Crystal record: SrNi3Ge2 (P63/mmc)

The starting structure is Materials Project mp-12521.

VASP relaxed the atoms and the lattice in PBE, with PBE PAW potentials (Ni_pv, Ge_d, Sr_sv), a 520 eV cutoff, Gaussian smearing of 0.1 eV and 8×8×2 k-points along the computed cell's own vectors. The spins are collinear and spin–orbit coupling is left out, so no moment has an orbital part. An atom's moment is the part within a sphere round it, so the atoms' moments needn't add up to the cell's.

Computing times, on virtual CPUs of a shared server
Method | k-points | Work | Runs | Total CPU time
PBE (VASP) | 8×8×2 | 1 cell of 12 atoms, relaxed | 6 | 4.4 h
A total includes any relaxation, mostly from another method's geometry, and further runs for band edges, spin states, other properties or references, whose cells and meshes can differ.

The PBE formation energy is against the pure elements, each relaxed by the same method, and has no fitted corrections. In a test on known compounds, such values lay typically 0.05 eV per atom from measured enthalpies, and over 0.18 in one case of ten. It doesn't show whether the crystal is stable against other compounds.

The crystal is hexagonal (P63/mmc). Its 12-atom cell in extended XYZ format, in Å:
12
Lattice="4.0556 0 0 -2.0278 3.5122 0 0 0 14.2231" pbc="T T T"
Ni 0 0 7.112
Ni 0 0 0
Ni 0 2.342 6.09
Ni 2.028 1.171 13.201
Ni 0 2.342 1.022
Ni 2.028 1.171 8.133
Ge 0 2.342 8.483
Ge 2.028 1.171 5.741
Ge 2.028 1.171 1.371
Ge 0 2.342 12.852
Sr 0 0 10.667
Sr 0 0 3.556

Spin moments in μB, in the same order of atoms:
PBE: 0.00 0.00 0.00 0.00 0.00 0.00 0.00 0.00 0.00 0.00 0.00 0.00

Net spin moment of the 12-atom cell: PBE gives 0.00 μB
Formation energy: PBE gives −0.450 eV/atom
Volume: PBE gives 16.88 Å³ per atom

In PBE the state given has no atom with a moment of 0.1 μB or more, and no gap or one of under 0.1 eV. Its spins started with sizes of 1.5 μB on Ni. The crystal was first relaxed from a start with parallel spins, and two other patterns of signs were then tried at that geometry. Both ended with much the same moments as the first. An order that wasn't tried may lie lower. The relaxation kept the symmetry of the atoms and their starting spins. Any distortions of under 0.02 Å were then averaged out.